Relaxed structures: ScPd5In4

One point defect at a time was put into ScPd5In4: In-on-Sc antisite; Pd vacancy (site 1 of 3); O interstitial. The perfect cell has 40 atoms. Its lattice was held, and the atoms relaxed.

ScPd5In4 (P4/mmm), relaxed in r2SCAN:
{"group": "P4/mmm", "cell": {"a": 3.306, "c": 16.046}, "sites": [["In", "2g", 0, 0, 0.1988], ["In", "2g", 0, 0, 0.3999], ["Pd", "1d", 0.5, 0.5, 0.5], ["Pd", "2h", 0.5, 0.5, 0.0973], ["Pd", "2h", 0.5, 0.5, 0.3004], ["Sc", "1a", 0, 0, 0]]}

ScPd5In4 (P4/mmm), relaxed in PBEsol:
{"group": "P4/mmm", "cell": {"a": 3.286, "c": 15.914}, "sites": [["In", "2g", 0, 0, 0.1986], ["In", "2g", 0, 0, 0.3998], ["Pd", "1d", 0.5, 0.5, 0.5], ["Pd", "2h", 0.5, 0.5, 0.0968], ["Pd", "2h", 0.5, 0.5, 0.3001], ["Sc", "1a", 0, 0, 0]]}

A neutral In-on-Sc antisite in ScPd5In4 (P4/mmm), 40-atom cell, relaxed in r2SCAN:
{"group": "I4/mmm", "cell": {"a": 6.612, "c": 32.092}, "sites": [["In", "2a", 0, 0, 0], ["In", "4e", 0, 0, 0.0998], ["In", "4e", 0, 0, 0.2004], ["In", "4e", 0, 0, 0.3005], ["In", "4e", 0, 0, 0.4005], ["In", "8g", 0, 0.5, 0.0996], ["In", "8g", 0, 0.5, 0.2], ["Pd", "8f", 0.25, 0.25, 0.25], ["Pd", "16m", 0.2462, 0.2462, 0.4509], ["Pd", "16m", 0.2487, 0.2487, 0.1503], ["Sc", "2b", 0, 0, 0.5], ["Sc", "4c", 0, 0.5, 0]]}

A neutral In-on-Sc antisite in ScPd5In4 (P4/mmm), 40-atom cell, relaxed in PBEsol:
{"group": "I4/mmm", "cell": {"a": 6.572, "c": 31.827}, "sites": [["In", "2a", 0, 0, 0], ["In", "4e", 0, 0, 0.0996], ["In", "4e", 0, 0, 0.2003], ["In", "4e", 0, 0, 0.3005], ["In", "4e", 0, 0, 0.4005], ["In", "8g", 0, 0.5, 0.0994], ["In", "8g", 0, 0.5, 0.1999], ["Pd", "8f", 0.25, 0.25, 0.25], ["Pd", "16m", 0.2461, 0.2461, 0.451], ["Pd", "16m", 0.2487, 0.2487, 0.1501], ["Sc", "2b", 0, 0, 0.5], ["Sc", "4c", 0, 0.5, 0]]}

A neutral Pd vacancy (site 1 of 3) in ScPd5In4 (P4/mmm), 40-atom cell, relaxed in r2SCAN:
{"group": "I4/mmm", "cell": {"a": 6.612, "c": 32.092}, "sites": [["In", "16m", 0.2455, 0.2455, 0.451], ["In", "16m", 0.2481, 0.2481, 0.1501], ["Pd", "2a", 0, 0, 0], ["Pd", "4c", 0, 0.5, 0], ["Pd", "4e", 0, 0, 0.0988], ["Pd", "4e", 0, 0, 0.2028], ["Pd", "4e", 0, 0, 0.2992], ["Pd", "4e", 0, 0, 0.3993], ["Pd", "8g", 0, 0.5, 0.0984], ["Pd", "8g", 0, 0.5, 0.2004], ["Sc", "8f", 0.25, 0.25, 0.25]]}

A neutral Pd vacancy (site 1 of 3) in ScPd5In4 (P4/mmm), 40-atom cell, relaxed in PBEsol:
{"group": "I4/mmm", "cell": {"a": 6.572, "c": 31.827}, "sites": [["In", "16m", 0.2449, 0.2449, 0.451], ["In", "16m", 0.2476, 0.2476, 0.1502], ["Pd", "2a", 0, 0, 0], ["Pd", "4c", 0, 0.5, 0], ["Pd", "4e", 0, 0, 0.0985], ["Pd", "4e", 0, 0, 0.203], ["Pd", "4e", 0, 0, 0.2991], ["Pd", "4e", 0, 0, 0.3987], ["Pd", "8g", 0, 0.5, 0.0985], ["Pd", "8g", 0, 0.5, 0.2007], ["Sc", "8f", 0.25, 0.25, 0.25]]}

A neutral O interstitial in ScPd5In4 (P4/mmm), 40-atom cell, relaxed in r2SCAN:
{"group": "I4/mmm", "cell": {"a": 6.612, "c": 32.092}, "sites": [["In", "16m", 0.2388, 0.2388, 0.1006], ["In", "16m", 0.2494, 0.2494, 0.2006], ["O", "2b", 0, 0, 0.5], ["Pd", "4d", 0, 0.5, 0.25], ["Pd", "4e", 0, 0, 0.045], ["Pd", "4e", 0, 0, 0.1538], ["Pd", "4e", 0, 0, 0.2519], ["Pd", "4e", 0, 0, 0.3467], ["Pd", "4e", 0, 0, 0.4328], ["Pd", "8g", 0, 0.5, 0.0483], ["Pd", "8g", 0, 0.5, 0.1504], ["Sc", "8h", 0.2385, 0.2385, 0.5]]}

A neutral O interstitial in ScPd5In4 (P4/mmm), 40-atom cell, relaxed in PBEsol:
{"group": "I4/mmm", "cell": {"a": 6.572, "c": 31.827}, "sites": [["In", "16m", 0.2387, 0.2387, 0.1005], ["In", "16m", 0.2494, 0.2494, 0.2006], ["O", "2b", 0, 0, 0.5], ["Pd", "4d", 0, 0.5, 0.25], ["Pd", "4e", 0, 0, 0.0448], ["Pd", "4e", 0, 0, 0.1537], ["Pd", "4e", 0, 0, 0.2519], ["Pd", "4e", 0, 0, 0.347], ["Pd", "4e", 0, 0, 0.4332], ["Pd", "8g", 0, 0.5, 0.0484], ["Pd", "8g", 0, 0.5, 0.1503], ["Sc", "8h", 0.2384, 0.2384, 0.5]]}
